Crystal record: Cr3Co3B (Fd-3m)

The starting structure is that of Mo3Ni3C (Fd-3m), with Mo replaced by Cr, C replaced by B, and Ni replaced by Co.

VASP relaxed the atoms and the lattice in PBE, with PBE PAW potentials (B, Cr_pv, Co), a 520 eV cutoff, Gaussian smearing of 0.1 eV and 4×4×4 k-points along the computed cell's own vectors. The spins are collinear and spin–orbit coupling is left out, so no moment has an orbital part. An atom's moment is the part within a sphere round it, so the atoms' moments needn't add up to the cell's.

Computing times, on virtual CPUs of a shared Intel Xeon server
Method | k-points | Work | Runs | Total CPU time
PBE (VASP) | 4×4×4 | 1 cell of 28 atoms, relaxed | 3 | 1.8 h
A total includes any relaxation, mostly from another method's geometry, and further runs for band edges, spin states, other properties or references, whose cells and meshes can differ.

The PBE formation energy is against the pure elements, each relaxed by the same method, and has no fitted corrections. In a test on known compounds, such values lay typically 0.05 eV per atom from measured enthalpies, and over 0.18 in one case of ten.

Net spin moment of the 28-atom cell: PBE gives 0.00 μB
Formation energy: PBE gives 0.101 eV/atom
Volume: PBE gives 10.52 Å³ per atom

In PBE the state given has no atom with a moment of 0.1 μB or more, and no gap or one of under 0.1 eV. Its spins started with sizes of 3 μB on Cr and 2.5 μB on Co. The crystal was relaxed from a start with parallel spins. No antiparallel start was tried, and one might keep its moments. The relaxation kept the symmetry of the atoms and their starting spins. Any distortions of under 0.02 Å were then averaged out.

As the formation energy is positive, the crystal is unstable against its elements in this method.

The crystal is cubic (Fd-3m). Its 28-atom cell in POSCAR format:
Cr3Co3B
1.0
0 5.2813 5.2813
5.2813 0 5.2813
5.2813 5.2813 0
B Cr Co
4 12 12
Direct
0.125 0.625 0.125
0.125 0.125 0.625
0.625 0.125 0.125
0.125 0.125 0.125
0.0425 0.4575 0.0425
0.4575 0.4575 0.0425
0.7925 0.2075 0.7925
0.0425 0.4575 0.4575
0.2075 0.7925 0.2075
0.2075 0.2075 0.7925
0.4575 0.0425 0.0425
0.7925 0.7925 0.2075
0.0425 0.0425 0.4575
0.4575 0.0425 0.4575
0.2075 0.7925 0.7925
0.7925 0.2075 0.2075
0.4123 0.763 0.4123
0.625 0.125 0.625
0.8377 0.8377 0.487
0.8377 0.487 0.8377
0.125 0.625 0.625
0.4123 0.4123 0.763
0.8377 0.8377 0.8377
0.4123 0.4123 0.4123
0.625 0.625 0.625
0.487 0.8377 0.8377
0.763 0.4123 0.4123
0.625 0.625 0.125

Spin moments in μB, in the same order of atoms:
PBE: 0.00 0.00 0.00 0.00 0.00 0.00 0.00 0.00 0.00 0.00 0.00 0.00 0.00 0.00 0.00 0.00 0.00 0.00 0.00 0.00 0.00 0.00 0.00 0.00 0.00 0.00 0.00 0.00